HgSbNI2 (Amm2)

HgSbNI2 was built from HgPNCl2 (Amm2; itself made from CdN2Cl2 by substitution) by replacing Cl by I, then replacing P by Sb.

The geometry is from rev-vdW-DF2 (Quantum ESPRESSO, 40 Ry cutoff) under symmetry constraints. Single-point runs followed with the hybrid HSE06@PBE (GPAW) and r2SCAN (VASP). Values from LDA (VASP) follow a separate relaxation.

Computing times, on virtual CPUs of a shared server
Method | k-points | One run
rev-vdW-DF2 (Quantum ESPRESSO) | 7×5×5 | 4.4 min on 2 CPUs
LDA (VASP) | 7×5×5 | not given
r2SCAN (VASP) | 7×5×5 | not given
HSE06@PBE (GPAW) | 4×3×3 | not given
One run is the wall time to compute the 5-atom cell from scratch, at fixed geometry with those k-points, plus any analysis of its bands, orbitals and charges, which differs between methods.

A machine-learned potential finds that this structure, once disturbed, distorts and gains at least 201 meV per atom. The HSE06@PBE k-mesh misses a band edge, which was reached by a step of 0.10 eV along the rev-vdW-DF2 bands. Spin-orbit coupling is left out of the properties listed below, though the crystal holds Hg and I. The formation energy's elemental references include the I2 molecule.

The crystal is orthorhombic (Amm2). Its primitive cell in POSCAR format:
HgSbNI2
1.0
4.0547 0 0
0 5.4516 3.7636
0 -5.4516 3.7636
N Sb I Hg
1 1 2 1
Direct
0 0.8126 0.8126
0 0.5672 0.5672
0.5 0.0864 0.442
0.5 0.442 0.0864
0 0.0918 0.0918

Hg has 4 I at 3.09 and 1 N at 2.10 Å.

Property | rev-vdW-DF2 | HSE06@PBE | r2SCAN | LDA
Band gap (eV) | 1.22 | 2.07 | 1.54 | 1.11
Formation energy (eV/atom) | 0.284 | n/a | n/a | 0.220
Volume per atom (Å³) | 33.28 | n/a | n/a | 30.42
Harmonic-mean electron mass (m_e) | n/a | n/a | 1.007 | 0.738
Harmonic-mean hole mass (m_e) | n/a | n/a | 0.85 | 1.22

In rev-vdW-DF2 the gap is indirect; the valence edge is mainly I p; the conduction edge is mainly Hg s and I p.

In rev-vdW-DF2 it is unstable against its elements.